Magnetic moments of Ta3Co2NiB (Fd-3m)

The starting structure is that of Ta3Co3C (Fd-3m), with the Co on one of its sites replaced by Ni, and C replaced by B.

Method
VASP relaxed the atoms and the lattice in PBE, with PBE PAW potentials (B, Co, Ni_pv, Ta_pv), a 520 eV cutoff, Gaussian smearing of 0.1 eV and 4×4×4 k-points along the computed cell's own vectors. The spins are collinear and spin–orbit coupling is left out, so no moment has an orbital part. An atom's moment is the part within a sphere round it, so the atoms' moments needn't add up to the cell's. In a test, a search of spin orders like the one below ended with antiparallel spins for three in four known antiferromagnets, and with parallel ones for seven in eight ferromagnets.

Computing times, on virtual CPUs of a shared server
Method | k-points | Work | Runs | Total CPU time
PBE (VASP) | 4×4×4 | 1 cell of 28 atoms, relaxed | 4 | 5.1 h
A total includes any relaxation, mostly from another method's geometry, and further runs for band edges, spin states, other properties or references, whose cells and meshes can differ.

The PBE formation energy is against the pure elements, each relaxed by the same method, and has no fitted corrections. In a test on known compounds, such values lay typically 0.05 eV per atom from measured enthalpies, and over 0.18 in one case of ten. It doesn't show whether the crystal is stable against other compounds.

Structure
The crystal is cubic (Fd-3m). Its 28-atom cell in JSON:
{"lattice_angstrom": [[0.0, 5.7039, 5.7039], [5.7039, 0.0, 5.7039], [5.7039, 5.7039, 0.0]], "species": ["B", "B", "B", "B", "Co", "Co", "Co", "Co", "Co", "Co", "Co", "Co", "Ni", "Ni", "Ni", "Ni", "Ta", "Ta", "Ta", "Ta", "Ta", "Ta", "Ta", "Ta", "Ta", "Ta", "Ta", "Ta"], "fractional": [[0.625, 0.625, 0.625], [0.625, 0.625, 0.125], [0.125, 0.625, 0.625], [0.625, 0.125, 0.625], [0.3288, 0.3288, 0.0135], [0.0135, 0.3288, 0.3288], [0.9212, 0.2365, 0.9212], [0.2365, 0.9212, 0.9212], [0.9212, 0.9212, 0.9212], [0.9212, 0.9212, 0.2365], [0.3288, 0.0135, 0.3288], [0.3288, 0.3288, 0.3288], [0.125, 0.125, 0.125], [0.625, 0.125, 0.125], [0.125, 0.125, 0.625], [0.125, 0.625, 0.125], [0.7052, 0.2948, 0.7052], [0.2948, 0.7052, 0.2948], [0.5448, 0.9552, 0.5448], [0.5448, 0.9552, 0.9552], [0.9552, 0.5448, 0.5448], [0.9552, 0.5448, 0.9552], [0.2948, 0.2948, 0.7052], [0.5448, 0.5448, 0.9552], [0.7052, 0.7052, 0.2948], [0.7052, 0.2948, 0.2948], [0.9552, 0.9552, 0.5448], [0.2948, 0.7052, 0.7052]]}

Spin moments in μB, in the same order of atoms:
PBE: 0.00 0.00 0.00 0.00 0.00 0.00 0.00 0.00 0.00 0.00 0.00 0.00 0.00 0.00 0.00 0.00 0.00 0.00 0.00 0.00 0.00 0.00 0.00 0.00 0.00 0.00 0.00 0.00

Results
Net spin moment of the 28-atom cell: PBE gives 0.00 μB
Formation energy: PBE gives −0.273 eV/atom
Volume: PBE gives 13.26 Å³ per atom

In PBE the state given has no atom with a moment of 0.1 μB or more, and no gap or one of under 0.1 eV. Its spins started with sizes of 2.5 μB on Co and 1.5 μB on Ni. The crystal was first relaxed from a start with parallel spins, and two other patterns of signs were then tried at that geometry. The first state is the one given. The nearest other had no atom with a moment of 0.1 μB or more, with a net moment of 0.52 μB for this cell, and lay within 1 meV per atom of Co or Ni of it, above or below. So small a difference leaves the true order open. The relaxation kept the symmetry of the atoms and their starting spins. Any distortions of under 0.02 Å were then averaged out.